Relaxed structures: LiAgF2

In LiAgF2, every Li atom was replaced by K or Rb. Each began in the structure of LiAgF2, and the atoms and the lattice relaxed within its symmetry.

LiAgF2 (R-3m), relaxed in HSE06 (VASP):
{"group": "R-3m", "cell": {"a": 3.024, "c": 18.708}, "sites": [["Ag", "3b", 0, 0, 0.5], ["F", "6c", 0, 0, 0.3901], ["Li", "3a", 0, 0, 0]]}

LiAgF2 (R-3m), relaxed in r2SCAN (VASP):
{"group": "R-3m", "cell": {"a": 2.953, "c": 18.7}, "sites": [["Ag", "3b", 0, 0, 0.5], ["F", "6c", 0, 0, 0.3899], ["Li", "3a", 0, 0, 0]]}

LiAgF2 (R-3m), relaxed in BEEF-vdW (VASP):
{"group": "R-3m", "cell": {"a": 3.07, "c": 19.084}, "sites": [["Ag", "3b", 0, 0, 0.5], ["F", "6c", 0, 0, 0.3898], ["Li", "3a", 0, 0, 0]]}

LiAgF2 (R-3m), relaxed in LDA (GPAW):
{"group": "R-3m", "cell": {"a": 2.891, "c": 18.413}, "sites": [["Ag", "3b", 0, 0, 0.5], ["F", "6c", 0, 0, 0.3903], ["Li", "3a", 0, 0, 0]]}

LiAgF2 (R-3m), relaxed in vdW-DF2 (SIESTA):
{"group": "R-3m", "cell": {"a": 3.109, "c": 19.208}, "sites": [["Ag", "3b", 0, 0, 0.5], ["F", "6c", 0, 0, 0.389], ["Li", "3a", 0, 0, 0]]}

KAgF2 (R-3m), relaxed in HSE06 (VASP):
{"group": "R-3m", "cell": {"a": 3.912, "c": 20.632}, "sites": [["Ag", "3b", 0, 0, 0.5], ["F", "6c", 0, 0, 0.4008], ["K", "3a", 0, 0, 0]]}

KAgF2 (R-3m), relaxed in PBEsol (VASP):
{"group": "R-3m", "cell": {"a": 3.781, "c": 20.476}, "sites": [["Ag", "3b", 0, 0, 0.5], ["F", "6c", 0, 0, 0.4014], ["K", "3a", 0, 0, 0]]}

KAgF2 (R-3m), relaxed in r2SCAN (VASP):
{"group": "R-3m", "cell": {"a": 3.72, "c": 20.893}, "sites": [["Ag", "3b", 0, 0, 0.5], ["F", "6c", 0, 0, 0.4025], ["K", "3a", 0, 0, 0]]}

KAgF2 (R-3m), relaxed in BEEF-vdW (VASP):
{"group": "R-3m", "cell": {"a": 4.009, "c": 21.033}, "sites": [["Ag", "3b", 0, 0, 0.5], ["F", "6c", 0, 0, 0.4006], ["K", "3a", 0, 0, 0]]}

KAgF2 (R-3m), relaxed in LDA (GPAW) (doubtful: it relaxed to a cell whose proportions differ from the given one's by over 8%):
{"group": "R-3m", "cell": {"a": 3.553, "c": 20.453}, "sites": [["Ag", "3b", 0, 0, 0.5], ["F", "6c", 0, 0, 0.4028], ["K", "3a", 0, 0, 0]]}

KAgF2 (R-3m), relaxed in vdW-DF2 (SIESTA):
{"group": "R-3m", "cell": {"a": 3.843, "c": 21.111}, "sites": [["Ag", "3b", 0, 0, 0.5], ["F", "6c", 0, 0, 0.4002], ["K", "3a", 0, 0, 0]]}

RbAgF2 (R-3m), relaxed in HSE06 (VASP):
{"group": "R-3m", "cell": {"a": 4.17, "c": 20.971}, "sites": [["Ag", "3b", 0, 0, 0.5], ["F", "6c", 0, 0, 0.4026], ["Rb", "3a", 0, 0, 0]]}

RbAgF2 (R-3m), relaxed in PBEsol (VASP):
{"group": "R-3m", "cell": {"a": 4.074, "c": 20.628}, "sites": [["Ag", "3b", 0, 0, 0.5], ["F", "6c", 0, 0, 0.4023], ["Rb", "3a", 0, 0, 0]]}

RbAgF2 (R-3m), relaxed in r2SCAN (VASP):
{"group": "R-3m", "cell": {"a": 4.004, "c": 21.173}, "sites": [["Ag", "3b", 0, 0, 0.5], ["F", "6c", 0, 0, 0.404], ["Rb", "3a", 0, 0, 0]]}

RbAgF2 (R-3m), relaxed in BEEF-vdW (VASP):
{"group": "R-3m", "cell": {"a": 4.257, "c": 21.415}, "sites": [["Ag", "3b", 0, 0, 0.5], ["F", "6c", 0, 0, 0.4025], ["Rb", "3a", 0, 0, 0]]}

RbAgF2 (R-3m), relaxed in LDA (GPAW):
{"group": "R-3m", "cell": {"a": 3.854, "c": 20.597}, "sites": [["Ag", "3b", 0, 0, 0.5], ["F", "6c", 0, 0, 0.4039], ["Rb", "3a", 0, 0, 0]]}

RbAgF2 (R-3m), relaxed in vdW-DF2 (SIESTA):
{"group": "R-3m", "cell": {"a": 4.064, "c": 21.542}, "sites": [["Ag", "3b", 0, 0, 0.5], ["F", "6c", 0, 0, 0.4025], ["Rb", "3a", 0, 0, 0]]}
